Relaxed structures: As2AlB3N6

Hydrostatic pressure was applied to As2AlB3N6. The atoms and the lattice relaxed at each pressure.

As2AlB3N6 (P3m1), at 1 GPa, relaxed in r2SCAN+D3(BJ) (VASP):
{"group": "P3m1", "cell": {"a": 2.643, "c": 20.727}, "sites": [["Al", "1a", 0, 0, 0.9475], ["As", "1a", 0, 0, 0.0813], ["As", "1a", 0, 0, 0.2811], ["B", "1a", 0, 0, 0.4509], ["B", "1a", 0, 0, 0.6071], ["B", "1a", 0, 0, 0.7636], ["N", "1b", "1/3", "2/3", 0.1286], ["N", "1b", "1/3", "2/3", 0.6065], ["N", "1b", "1/3", "2/3", 0.8996], ["N", "1c", "2/3", "1/3", 0.0212], ["N", "1c", "2/3", "1/3", 0.4506], ["N", "1c", "2/3", "1/3", 0.7621]]}

As2AlB3N6 (P3m1), at 1 GPa, relaxed in rev-vdW-DF2 (VASP):
{"group": "P3m1", "cell": {"a": 2.662, "c": 20.689}, "sites": [["Al", "1a", 0, 0, 0.9472], ["As", "1a", 0, 0, 0.0826], ["As", "1a", 0, 0, 0.2825], ["B", "1a", 0, 0, 0.4512], ["B", "1a", 0, 0, 0.6053], ["B", "1a", 0, 0, 0.7631], ["N", "1b", "1/3", "2/3", 0.1314], ["N", "1b", "1/3", "2/3", 0.6046], ["N", "1b", "1/3", "2/3", 0.8986], ["N", "1c", "2/3", "1/3", 0.0212], ["N", "1c", "2/3", "1/3", 0.4509], ["N", "1c", "2/3", "1/3", 0.7616]]}

As2AlB3N6 (P3m1), at 2 GPa, relaxed in r2SCAN+D3(BJ) (VASP):
{"group": "P3m1", "cell": {"a": 2.64, "c": 20.414}, "sites": [["Al", "1a", 0, 0, 0.9467], ["As", "1a", 0, 0, 0.0825], ["As", "1a", 0, 0, 0.2825], ["B", "1a", 0, 0, 0.4513], ["B", "1a", 0, 0, 0.6065], ["B", "1a", 0, 0, 0.7625], ["N", "1b", "1/3", "2/3", 0.1306], ["N", "1b", "1/3", "2/3", 0.6059], ["N", "1b", "1/3", "2/3", 0.8982], ["N", "1c", "2/3", "1/3", 0.0215], ["N", "1c", "2/3", "1/3", 0.451], ["N", "1c", "2/3", "1/3", 0.7609]]}

As2AlB3N6 (P3m1), at 2 GPa, relaxed in rev-vdW-DF2 (VASP):
{"group": "P3m1", "cell": {"a": 2.658, "c": 20.309}, "sites": [["Al", "1a", 0, 0, 0.9461], ["As", "1a", 0, 0, 0.084], ["As", "1a", 0, 0, 0.2841], ["B", "1a", 0, 0, 0.4515], ["B", "1a", 0, 0, 0.6059], ["B", "1a", 0, 0, 0.7608], ["N", "1b", "1/3", "2/3", 0.1338], ["N", "1b", "1/3", "2/3", 0.6052], ["N", "1b", "1/3", "2/3", 0.8967], ["N", "1c", "2/3", "1/3", 0.0215], ["N", "1c", "2/3", "1/3", 0.4512], ["N", "1c", "2/3", "1/3", 0.7593]]}

As2AlB3N6 (P3m1), at 4 GPa, relaxed in r2SCAN+D3(BJ) (VASP):
{"group": "P3m1", "cell": {"a": 2.634, "c": 19.92}, "sites": [["Al", "1a", 0, 0, 0.9454], ["As", "1a", 0, 0, 0.0843], ["As", "1a", 0, 0, 0.2848], ["B", "1a", 0, 0, 0.4518], ["B", "1a", 0, 0, 0.6059], ["B", "1a", 0, 0, 0.7606], ["N", "1b", "1/3", "2/3", 0.1337], ["N", "1b", "1/3", "2/3", 0.6052], ["N", "1b", "1/3", "2/3", 0.8959], ["N", "1c", "2/3", "1/3", 0.0221], ["N", "1c", "2/3", "1/3", 0.4515], ["N", "1c", "2/3", "1/3", 0.7588]]}

As2AlB3N6 (P3m1), at 4 GPa, relaxed in rev-vdW-DF2 (VASP):
{"group": "P3m1", "cell": {"a": 2.653, "c": 19.787}, "sites": [["Al", "1a", 0, 0, 0.9448], ["As", "1a", 0, 0, 0.0861], ["As", "1a", 0, 0, 0.2863], ["B", "1a", 0, 0, 0.4519], ["B", "1a", 0, 0, 0.6051], ["B", "1a", 0, 0, 0.7589], ["N", "1b", "1/3", "2/3", 0.1373], ["N", "1b", "1/3", "2/3", 0.6043], ["N", "1b", "1/3", "2/3", 0.8943], ["N", "1c", "2/3", "1/3", 0.0223], ["N", "1c", "2/3", "1/3", 0.4516], ["N", "1c", "2/3", "1/3", 0.7571]]}
